Crystal record: TiMo2S3Se3 (P3m1)

TiMo2S3Se3 was modelled from NbMo2S3Se3 (P3m1; itself made from MoS2 by substitution) by replacing Nb by Ti.

The geometry is from PBE+D3(BJ) (GPAW, 550 eV cutoff) under symmetry constraints.

Computing times, on virtual CPUs of a shared server
Method | k-points | One run
PBE+D3(BJ) (GPAW) | 11×11×2 | 1.7 min on 6 CPUs
LAK (VASP) | 11×11×2 | not given
One run is the wall time to compute the 9-atom cell from scratch, at fixed geometry with those k-points, plus any analysis of its bands, orbitals and charges, which differs between methods.

The density of states is a broadened average over interpolated bands, and can be 20% or more from the value at the Fermi level itself. The formation energy's elemental references include the S8 molecule.

The crystal is trigonal (P3m1). Its primitive cell in JSON:
{"lattice_angstrom": [[-1.6318, 2.8263, 0.0], [-1.6318, -2.8263, 0.0], [0.0, 0.0, 18.1726]], "species": ["S", "S", "S", "Se", "Se", "Se", "Ti", "Mo", "Mo"], "fractional": [[0.0, 0.0, 0.4207], [0.6667, 0.3333, 0.9069], [0.3333, 0.6667, 0.7572], [0.0, 0.0, 0.2457], [0.6667, 0.3333, 0.0827], [0.3333, 0.6667, 0.5813], [0.3333, 0.6667, 0.3398], [0.0, 0.0, 0.9893], [0.6667, 0.3333, 0.6745]]}

Property | PBE+D3(BJ)
Formation energy (eV/atom) | −0.937
Volume per atom (Å³) | 18.62
Density of states at E_F (states/eV per atom) | 0.16

It has no band gap in PBE+D3(BJ). Local-orbital optB88-vdW in the program SIESTA disagrees on the volume per atom, giving 20.22 Å³.